Crystal record: Ta2GeC (P-4m2)

This crystal was modelled from SiC (F-43m) by replacing 50% of the C by Ge in an ordered pattern, then replacing Si by Ta.

GPAW relaxed the cell in PBE, with GPAW's PBE PAW data sets, plane waves to 550 eV, Gaussian smearing of 0.1 eV. That geometry also served for SCAN (VASP). A copy was also relaxed with PBEsol (VASP).

Computing times, on virtual CPUs of a shared server
Method | k-points | One run
PBE (GPAW) | 10×10×7 | 54 s on 2 CPUs
PBEsol (VASP) | 10×10×7 | not given
SCAN (VASP) | 10×10×7 | not given
One run is the wall time to compute the 4-atom cell from scratch, at fixed geometry with those k-points, plus any analysis of its bands, orbitals and charges, which differs between methods.

A machine-learned potential finds that this structure, once disturbed, distorts and gains at least 192 meV per atom. The density of states is a broadened average over interpolated bands, and can be 20% or more from the value at the Fermi level itself. The formation energy's elemental references include diamond-cubic C. The Fermi velocity is from interpolated bands, which at times puts it 10 to 20% too low.

The crystal is tetragonal, P-4m2 (No. 115), with a = 3.666 Å, c = 5.658 Å. Its sites are Ge 1a (0, 0, 0); C 1c (1/2, 1/2, 1/2); Ta 2g (0, 1/2, 0.342).

In PBE it is unstable against its elements.

Property | Method and value
Formation energy (eV/atom) | PBE gives 0.288, PBEsol gives 0.345
Volume per atom (Å³) | PBE gives 19.01, PBEsol gives 18.46
Density of states at E_F (states/eV per atom) | PBE gives 0.64, SCAN gives 0.57, PBEsol gives 0.64
Mean Fermi velocity (10⁵ m/s) | PBE gives 3.1, SCAN gives 3.2, PBEsol gives 3.3

It has no band gap in PBE, and the states at the Fermi level are mainly Ta d. The machine-learned potential SevenNet-0 has no result, as it relaxes the crystal to another structure.